Relaxed structures: Cd2Zn2Se3Te

In Cd2Zn2Se3Te, one Te atom in 4 was replaced by As, I or Bi. All runs used one cell of 32 atoms, in which the atoms and the lattice relaxed.

Cd2Zn2Se3Te (C2), relaxed in r2SCAN (our DFT code):
{"group": "C2", "cell": {"a": 13.268, "b": 6.031, "c": 6.039, "beta": 116.51}, "sites": [["Cd", "4c", 0.1291, 0.9987, 0.8692], ["Se", "2b", 0, 0.735, 0.5], ["Se", "4c", 0.2499, 0.2627, 0.7226], ["Te", "2a", 0, 0.2886, 0], ["Zn", "4c", 0.1301, 0.5214, 0.3921]]}

Cd2Zn2Se3Te (C2), relaxed in BEEF-vdW (VASP):
{"group": "C2", "cell": {"a": 13.537, "b": 6.143, "c": 6.154, "beta": 116.51}, "sites": [["Cd", "4c", 0.1286, 0.9998, 0.8706], ["Se", "2b", 0, 0.736, 0.5], ["Se", "4c", 0.2499, 0.7613, 0.2768], ["Te", "2a", 0, 0.2897, 0], ["Zn", "4c", 0.13, 0.5206, 0.394]]}

Cd2Zn2Se3Te (C2), relaxed in r2SCAN+rVV10 (our DFT code):
{"group": "C2", "cell": {"a": 13.19, "b": 6.002, "c": 6.011, "beta": 116.52}, "sites": [["Cd", "4c", 0.1293, 0.9985, 0.8692], ["Se", "2b", 0, 0.735, 0.5], ["Se", "4c", 0.2499, 0.2628, 0.7225], ["Te", "2a", 0, 0.2887, 0], ["Zn", "4c", 0.1301, 0.5215, 0.3922]]}

As substituting for Te in Cd2Zn2Se3Te (C2), 1 in 4, relaxed in r2SCAN (our DFT code):
32
Lattice="2.6705 5.9764 -5.3526 -2.6705 5.9764 5.3526 13.2877 0 0.0588" pbc="T T T"
Cd 13.883 5.959 -4.602
Se 5.286 4.543 -3.858
Se 11.881 7.531 -3.831
Zn 9.972 6.004 -3.368
Se 1.355 4.392 -2.663
Se 8.005 7.374 -2.643
Zn 12.605 3.115 -2.055
Zn 5.975 6.118 -2.091
Zn 12.581 9.085 -2.051
Se 10.7 4.56 -1.475
Se 4.083 7.566 -1.449
Cd 8.715 2.972 -0.676
Cd 2.097 5.975 -0.666
Cd 8.546 9.071 -0.628
Te 0 1.717 0
Te 6.644 4.712 0.029
Te 0 7.695 0
As 6.644 10.725 0.029
Cd 4.573 2.972 0.735
Cd 11.191 5.975 0.725
Cd 4.742 9.071 0.687
Se 2.588 4.56 1.533
Se 9.205 7.566 1.507
Zn 0.683 3.115 2.114
Zn 7.313 6.118 2.15
Zn 0.707 9.085 2.11
Se 11.932 4.392 2.722
Se 5.283 7.374 2.702
Zn 3.316 6.004 3.427
Se 8.002 4.543 3.917
Se 1.406 7.531 3.89
Cd -0.595 5.959 4.661

As substituting for Te in Cd2Zn2Se3Te (C2), 1 in 4, relaxed in PBEsol (our DFT code):
32
Lattice="2.6511 5.9254 -5.3082 -2.6511 5.9254 5.3082 13.2034 0 0.0644" pbc="T T T"
Cd 13.795 5.91 -4.563
Se 5.252 4.501 -3.828
Se 11.805 7.462 -3.799
Zn 9.906 5.953 -3.329
Se 1.342 4.358 -2.643
Se 7.955 7.316 -2.616
Zn 5.935 6.067 -2.074
Zn 12.521 3.087 -2.035
Zn 12.503 9.008 -2.032
Se 10.627 4.519 -1.45
Se 4.054 7.499 -1.427
Cd 8.654 2.946 -0.665
Cd 2.078 5.925 -0.662
Cd 8.491 8.995 -0.62
Te 0 1.702 0
Te 6.602 4.672 0.032
Te 0 7.63 0
As 6.602 10.629 0.032
Cd 4.549 2.946 0.73
Cd 11.126 5.925 0.727
Cd 4.713 8.995 0.685
Se 2.577 4.519 1.514
Se 9.15 7.499 1.492
Zn 0.682 3.087 2.1
Zn 7.268 6.067 2.139
Zn 0.701 9.008 2.097
Se 11.862 4.358 2.708
Se 5.248 7.316 2.681
Zn 3.298 5.953 3.393
Se 7.951 4.501 3.893
Se 1.399 7.462 3.863
Cd -0.591 5.91 4.627

As substituting for Te in Cd2Zn2Se3Te (C2), 1 in 4, relaxed in BEEF-vdW (VASP):
32
Lattice="2.7247 6.0919 -5.4557 -2.7247 6.0919 5.4557 13.5611 0 0.0619" pbc="T T T"
Cd 14.181 6.081 -4.692
Se 5.395 4.628 -3.937
Se 12.129 7.675 -3.909
Zn 10.176 6.128 -3.429
Se 1.381 4.477 -2.717
Se 8.162 7.519 -2.693
Zn 12.864 3.171 -2.098
Zn 6.099 6.225 -2.131
Zn 12.838 9.26 -2.093
Se 10.922 4.648 -1.501
Se 4.164 7.7 -1.477
Cd 8.891 3.037 -0.689
Cd 2.123 6.094 -0.678
Cd 8.721 9.243 -0.631
Te 0 1.757 0
Te 6.781 4.799 0.031
Te 0 7.851 0
As 6.781 10.934 0.031
Cd 11.439 6.094 0.74
Cd 4.84 9.243 0.693
Cd 4.67 3.037 0.751
Se 9.397 7.7 1.539
Se 2.639 4.648 1.562
Zn 0.697 3.171 2.16
Zn 7.462 6.225 2.193
Zn 0.724 9.26 2.155
Se 12.18 4.477 2.779
Se 5.399 7.519 2.755
Zn 3.385 6.128 3.491
Se 8.167 4.628 3.999
Se 1.432 7.675 3.971
Cd -0.62 6.081 4.753

As substituting for Te in Cd2Zn2Se3Te (C2), 1 in 4, relaxed in r2SCAN+rVV10 (our DFT code):
32
Lattice="2.6566 5.9448 -5.3266 -2.6566 5.9448 5.3266 13.2159 0 0.0573" pbc="T T T"
Cd 13.806 5.925 -4.581
Se 5.258 4.518 -3.839
Se 11.817 7.49 -3.812
Zn 9.919 5.973 -3.35
Se 1.349 4.369 -2.649
Se 7.966 7.335 -2.629
Zn 5.944 6.087 -2.082
Zn 12.539 3.098 -2.047
Zn 12.514 9.037 -2.043
Se 10.642 4.535 -1.469
Se 4.063 7.528 -1.441
Cd 8.669 2.953 -0.674
Cd 2.089 5.944 -0.662
Cd 8.497 9.024 -0.628
Te 0 1.707 0
Te 6.608 4.687 0.029
Te 0 7.654 0
As 6.608 10.672 0.029
Cd 4.547 2.953 0.731
Cd 11.127 5.944 0.72
Cd 4.718 9.024 0.685
Se 2.574 4.535 1.526
Se 9.153 7.528 1.498
Zn 0.677 3.098 2.104
Zn 7.272 6.087 2.14
Zn 0.702 9.037 2.1
Se 11.867 4.369 2.706
Se 5.25 7.335 2.686
Zn 3.297 5.973 3.407
Se 7.958 4.518 3.896
Se 1.399 7.49 3.869
Cd -0.59 5.925 4.639

As substituting for Te in Cd2Zn2Se3Te (C2), 1 in 4, relaxed in HSE06 (our DFT code):
32
Lattice="2.6742 5.99 -5.3611 -2.6742 5.99 5.3611 13.3838 0 0.0976" pbc="T T T"
Cd 13.979 5.976 -4.574
Se 5.32 4.555 -3.871
Se 11.967 7.549 -3.821
Zn 10.054 6.02 -3.335
Se 1.358 4.413 -2.669
Se 8.052 7.402 -2.637
Zn 6.011 6.128 -2.082
Zn 12.693 3.122 -2.023
Zn 12.665 9.106 -2.018
Se 10.77 4.568 -1.43
Se 4.101 7.579 -1.435
Cd 2.099 5.992 -0.667
Cd 8.77 2.986 -0.648
Cd 8.621 9.075 -0.602
Te 0 1.714 0
Te 6.692 4.718 0.049
Te 0 7.707 0
As 6.692 10.739 0.049
Cd 4.613 2.986 0.745
Cd 4.763 9.075 0.7
Cd 11.285 5.992 0.764
Se 2.614 4.568 1.528
Se 9.282 7.579 1.533
Zn 0.691 3.122 2.12
Zn 0.718 9.106 2.116
Zn 7.373 6.128 2.179
Se 5.332 7.402 2.735
Se 12.026 4.413 2.767
Zn 3.33 6.02 3.433
Se 1.417 7.549 3.918
Se 8.064 4.555 3.969
Cd -0.595 5.976 4.671

I substituting for Te in Cd2Zn2Se3Te (C2), 1 in 4, relaxed in r2SCAN (our DFT code):
32
Lattice="2.7017 6.0685 -5.4503 -2.7017 6.0685 5.4503 13.3185 0 -0.0026" pbc="T T T"
Cd 13.965 6.057 -4.732
Se 5.277 4.645 -3.944
Se 11.958 7.663 -3.932
Zn 10.091 6.304 -3.141
Se 7.992 7.496 -2.762
Se 1.359 4.465 -2.725
Zn 12.663 3.172 -2.135
Zn 5.984 6.182 -2.135
Zn 12.651 9.235 -2.124
Se 10.743 4.622 -1.502
Se 4.092 7.667 -1.541
Cd 8.737 3.04 -0.681
Cd 2.083 6.065 -0.729
Cd 8.913 8.959 -0.747
Te 0 1.762 0
Te 6.659 4.792 -0.001
Te 0 7.812 0
I 6.659 10.843 -0.001
Cd 4.581 3.04 0.678
Cd 11.236 6.065 0.726
Cd 4.406 8.959 0.744
Se 2.576 4.622 1.499
Se 9.227 7.667 1.539
Zn 0.656 3.172 2.132
Zn 7.335 6.182 2.132
Zn 0.667 9.235 2.121
Se 11.959 4.465 2.723
Se 5.326 7.496 2.76
Zn 3.227 6.304 3.138
Se 8.041 4.645 3.941
Se 1.36 7.663 3.929
Cd -0.646 6.057 4.729

I substituting for Te in Cd2Zn2Se3Te (C2), 1 in 4, relaxed in PBEsol (our DFT code):
32
Lattice="2.6811 6.0188 -5.4014 -2.6811 6.0188 5.4014 13.218 0 -0.0021" pbc="T T T"
Cd 13.864 6.008 -4.688
Se 5.24 4.605 -3.915
Se 11.871 7.596 -3.907
Zn 10.009 6.243 -3.128
Se 1.355 4.433 -2.697
Se 7.928 7.441 -2.737
Zn 12.572 3.147 -2.119
Zn 5.938 6.132 -2.118
Zn 12.551 9.155 -2.109
Se 10.659 4.578 -1.486
Se 4.055 7.601 -1.52
Cd 8.667 3.02 -0.672
Cd 2.063 6.016 -0.712
Cd 8.829 8.896 -0.739
Te 0 1.746 0
Te 6.609 4.755 -0.001
Te 0 7.747 0
I 6.609 10.755 -0.001
Cd 4.551 3.02 0.67
Cd 11.155 6.016 0.71
Cd 4.389 8.896 0.737
Se 2.558 4.578 1.484
Se 9.163 7.601 1.517
Zn 0.646 3.147 2.117
Zn 7.28 6.132 2.116
Zn 0.667 9.155 2.107
Se 11.863 4.433 2.695
Se 5.29 7.441 2.735
Zn 3.209 6.243 3.126
Se 7.978 4.605 3.913
Se 1.347 7.596 3.905
Cd -0.647 6.008 4.686

I substituting for Te in Cd2Zn2Se3Te (C2), 1 in 4, relaxed in BEEF-vdW (VASP):
32
Lattice="2.7549 6.1871 -5.5515 -2.7549 6.1871 5.5515 13.6044 0 0.0088" pbc="T T T"
Cd 14.273 6.184 -4.811
Se 5.389 4.729 -4.021
Se 12.208 7.81 -4.009
Zn 10.31 6.425 -3.181
Se 1.387 4.552 -2.779
Se 8.166 7.642 -2.799
Zn 12.933 3.235 -2.17
Zn 6.104 6.299 -2.177
Zn 12.916 9.41 -2.168
Se 4.167 7.809 -1.561
Se 10.97 4.708 -1.512
Cd 8.901 3.108 -0.692
Cd 2.1 6.186 -0.74
Cd 9.091 9.14 -0.748
Te 0 1.802 0
Te 6.802 4.898 0.004
Te 0 7.978 0
I 6.802 11.044 0.004
Cd 4.703 3.108 0.701
Cd 11.505 6.186 0.749
Cd 4.514 9.14 0.757
Se 2.635 4.708 1.521
Se 9.437 7.809 1.57
Zn 0.671 3.235 2.179
Zn 7.5 6.299 2.186
Zn 0.689 9.41 2.177
Se 12.218 4.552 2.787
Se 5.439 7.642 2.808
Zn 3.295 6.425 3.19
Se 8.215 4.729 4.03
Se 1.397 7.81 4.018
Cd -0.669 6.184 4.82

I substituting for Te in Cd2Zn2Se3Te (C2), 1 in 4, relaxed in r2SCAN+rVV10 (our DFT code):
32
Lattice="2.6881 6.0383 -5.4253 -2.6881 6.0383 5.4253 13.2289 0 -0.0139" pbc="T T T"
Cd 13.875 6.025 -4.72
Se 5.245 4.622 -3.928
Se 11.881 7.623 -3.922
Zn 10.02 6.27 -3.142
Se 7.936 7.461 -2.761
Se 1.356 4.444 -2.71
Zn 12.582 3.159 -2.136
Zn 5.945 6.152 -2.132
Zn 12.566 9.187 -2.125
Se 10.672 4.599 -1.508
Se 4.068 7.631 -1.539
Cd 8.853 8.912 -0.752
Cd 8.683 3.027 -0.679
Cd 2.076 6.035 -0.722
Te 0 1.755 0
Te 6.614 4.772 -0.007
Te 0 7.772 0
I 6.614 10.788 -0.007
Cd 4.546 3.027 0.666
Cd 11.153 6.035 0.708
Cd 4.376 8.912 0.738
Se 2.557 4.599 1.494
Se 9.161 7.631 1.525
Zn 0.647 3.159 2.122
Zn 7.284 6.152 2.118
Zn 0.662 9.187 2.111
Se 11.873 4.444 2.696
Se 5.293 7.461 2.747
Zn 3.209 6.27 3.128
Se 7.984 4.622 3.914
Se 1.348 7.623 3.908
Cd -0.646 6.025 4.706

Bi substituting for Te in Cd2Zn2Se3Te (C2), 1 in 4, spin-polarized, relaxed in r2SCAN (our DFT code):
32
Lattice="2.6669 6.007 -5.3732 -2.6669 6.007 5.3732 13.4045 0 0.126" pbc="T T T"
Cd 13.973 6.007 -4.588
Se 5.275 4.568 -3.847
Se 12.016 7.633 -3.773
Zn 10.166 6.142 -3.14
Se 14.697 4.421 -2.592
Se 8.056 7.398 -2.647
Zn 6.01 6.123 -2.073
Zn 12.699 3.117 -1.99
Zn 12.743 9.167 -1.979
Se 4.085 7.557 -1.48
Se 10.807 4.576 -1.348
Cd 2.056 5.99 -0.73
Cd 8.77 3 -0.623
Cd 8.781 8.977 -0.601
Te 0 1.727 0
Te 0 7.74 0
Te 6.702 4.749 0.063
Bi 6.702 10.798 0.063
Cd 4.635 3 0.749
Cd 4.623 8.977 0.727
Cd 11.348 5.99 0.856
Se 2.598 4.576 1.474
Se 9.32 7.557 1.606
Zn 0.706 3.117 2.116
Zn 0.661 9.167 2.105
Zn 7.394 6.123 2.199
Se -1.292 4.421 2.718
Se 5.348 7.398 2.773
Zn 3.239 6.142 3.266
Se 1.388 7.633 3.899
Se 8.13 4.568 3.973
Cd -0.569 6.007 4.714

Bi substituting for Te in Cd2Zn2Se3Te (C2), 1 in 4, spin-polarized, relaxed in PBEsol (our DFT code):
32
Lattice="2.6446 5.9574 -5.3242 -2.6446 5.9574 5.3242 13.3172 0 0.137" pbc="T T T"
Cd 13.878 5.961 -4.54
Se 5.245 4.523 -3.815
Se 11.939 7.573 -3.734
Zn 10.101 6.097 -3.095
Se 14.594 4.39 -2.559
Se 8.001 7.339 -2.618
Zn 5.971 6.071 -2.054
Zn 12.612 3.088 -1.964
Zn 12.661 9.096 -1.951
Se 4.054 7.488 -1.458
Se 10.731 4.534 -1.32
Cd 2.037 5.939 -0.721
Cd 8.705 2.977 -0.608
Cd 8.715 8.898 -0.584
Te 0 1.711 0
Te 0 7.675 0
Te 6.659 4.711 0.069
Bi 6.659 10.718 0.069
Cd 4.612 2.977 0.745
Cd 4.602 8.898 0.721
Cd 11.28 5.939 0.858
Se 2.586 4.534 1.457
Se 9.263 7.488 1.595
Zn 0.705 3.088 2.101
Zn 0.656 9.096 2.088
Zn 7.347 6.071 2.191
Se -1.277 4.39 2.697
Se 5.316 7.339 2.755
Zn 3.216 6.097 3.232
Se 1.378 7.573 3.871
Se 8.073 4.523 3.952
Cd -0.561 5.961 4.677

Bi substituting for Te in Cd2Zn2Se3Te (C2), 1 in 4, spin-polarized, relaxed in BEEF-vdW (VASP):
32
Lattice="2.7224 6.1249 -5.4778 -2.7224 6.1249 5.4778 13.6827 0 0.1281" pbc="T T T"
Cd 14.277 6.139 -4.68
Se 5.38 4.655 -3.929
Se 12.274 7.789 -3.846
Zn 10.39 6.264 -3.204
Se 8.218 7.534 -2.709
Se 14.997 4.51 -2.647
Zn 6.124 6.238 -2.118
Zn 12.959 3.173 -2.04
Zn 13.015 9.353 -2.009
Se 4.164 7.697 -1.501
Se 11.031 4.661 -1.374
Cd 2.086 6.104 -0.741
Cd 8.941 3.067 -0.631
Cd 8.959 9.147 -0.622
Te 0 1.772 0
Te 0 7.89 0
Te 6.841 4.847 0.064
Bi 6.841 11.01 0.064
Cd 4.742 3.067 0.759
Cd 4.724 9.147 0.75
Cd 11.597 6.104 0.869
Se 2.652 4.661 1.502
Se 9.519 7.697 1.629
Zn 0.668 9.353 2.137
Zn 0.724 3.173 2.168
Zn 7.559 6.238 2.246
Se -1.314 4.51 2.775
Se 5.465 7.534 2.837
Zn 3.292 6.264 3.332
Se 1.409 7.789 3.975
Se 8.303 4.655 4.057
Cd -0.595 6.139 4.808

Bi substituting for Te in Cd2Zn2Se3Te (C2), 1 in 4, spin-polarized, relaxed in r2SCAN+rVV10 (our DFT code):
32
Lattice="2.651 5.9739 -5.3441 -2.651 5.9739 5.3441 13.3335 0 0.1296" pbc="T T T"
Cd 13.892 5.974 -4.563
Se 5.248 4.54 -3.823
Se 11.951 7.595 -3.748
Zn 10.113 6.107 -3.118
Se 14.615 4.399 -2.577
Se 8.015 7.356 -2.632
Zn 5.98 6.091 -2.062
Zn 12.63 3.099 -1.976
Zn 12.678 9.119 -1.964
Se 4.064 7.516 -1.471
Se 10.749 4.551 -1.336
Cd 2.047 5.955 -0.728
Cd 8.722 2.983 -0.617
Cd 8.734 8.924 -0.596
Te 0 1.717 0
Te 0 7.697 0
Te 6.667 4.726 0.065
Bi 6.667 10.741 0.065
Cd 4.611 2.983 0.747
Cd 4.6 8.924 0.725
Cd 11.287 5.955 0.857
Se 2.585 4.551 1.466
Se 9.269 7.516 1.601
Zn 0.703 3.099 2.105
Zn 0.656 9.119 2.094
Zn 7.353 6.091 2.192
Se -1.281 4.399 2.707
Se 5.318 7.356 2.762
Zn 3.22 6.107 3.248
Se 1.382 7.595 3.878
Se 8.086 4.54 3.952
Cd -0.559 5.974 4.692
